Relaxed structures: Zr

The outermost plane of Zr on both faces of a (11-20) film of Zr was replaced by Sc, Nb or Hf. The film has 10 atoms in its cell. They relaxed, at the in-plane lattice that an earlier step gave it.

A (11-20) film of Zr, about 8 Å thick, relaxed in PBEsol (VASP):
10
Lattice="5.116 0 0 0 5.5043 0 0 0 19.3682" pbc="T T F"
Zr 3.837 1.027 6.646
Zr 1.279 4.477 6.646
Zr 1.279 1.872 8.119
Zr 3.837 3.632 8.119
Zr 3.837 0.928 9.684
Zr 1.279 4.576 9.684
Zr 1.279 1.872 11.249
Zr 3.837 3.632 11.249
Zr 3.837 1.027 12.722
Zr 1.279 4.477 12.722

A (11-20) film of Zr, about 8 Å thick, with Sc for the outermost Zr, relaxed in PBEsol (VASP):
10
Lattice="5.116 0 0 0 5.5043 0 0 0 19.0626" pbc="T T F"
Sc 3.837 1.238 6.375
Sc 1.279 4.266 6.375
Zr 1.279 1.752 8.036
Zr 3.837 3.752 8.036
Zr 3.837 0.984 9.531
Zr 1.279 4.52 9.531
Zr 1.279 1.752 11.027
Zr 3.837 3.752 11.027
Sc 3.837 1.238 12.688
Sc 1.279 4.266 12.688

A (11-20) film of Zr, about 8 Å thick, with Nb for the outermost Zr, relaxed in PBEsol (VASP):
10
Lattice="5.116 0 0 0 5.5043 0 0 0 19.0626" pbc="T T F"
Nb 3.837 0.673 6.872
Nb 1.279 4.831 6.872
Zr 1.279 2.008 7.914
Zr 3.837 3.496 7.914
Zr 3.837 0.791 9.531
Zr 1.279 4.713 9.531
Zr 1.279 2.008 11.149
Zr 3.837 3.496 11.149
Nb 3.837 0.673 12.19
Nb 1.279 4.831 12.19

A (11-20) film of Zr, about 8 Å thick, with Hf for the outermost Zr, relaxed in PBEsol (VASP):
10
Lattice="5.116 0 0 0 5.5043 0 0 0 19.0626" pbc="T T F"
Hf 3.837 1.032 6.518
Hf 1.279 4.472 6.518
Zr 1.279 1.845 7.948
Zr 3.837 3.659 7.948
Zr 3.837 0.963 9.531
Zr 1.279 4.542 9.531
Zr 1.279 1.845 11.115
Zr 3.837 3.659 11.115
Hf 3.837 1.032 12.545
Hf 1.279 4.472 12.545
